Relaxed structures: Pb2ZrSnO6

In Pb2ZrSnO6, every Sn atom was replaced by Si, Nb or Hf. Each began in the structure of Pb2ZrSnO6, and the atoms and the lattice relaxed within its symmetry.

Pb2ZrNbO6 (P4mm), relaxed in PBEsol (VASP):
{"group": "P4mm", "cell": {"a": 4.094, "c": 8.307}, "sites": [["Nb", "1b", 0.5, 0.5, 0.7787], ["O", "1b", 0.5, 0.5, 0.0039], ["O", "1b", 0.5, 0.5, 0.522], ["O", "2c", 0, 0.5, 0.2372], ["O", "2c", 0, 0.5, 0.753], ["Pb", "1a", 0, 0, 0.0527], ["Pb", "1a", 0, 0, 0.5713], ["Zr", "1b", 0.5, 0.5, 0.2813]]}
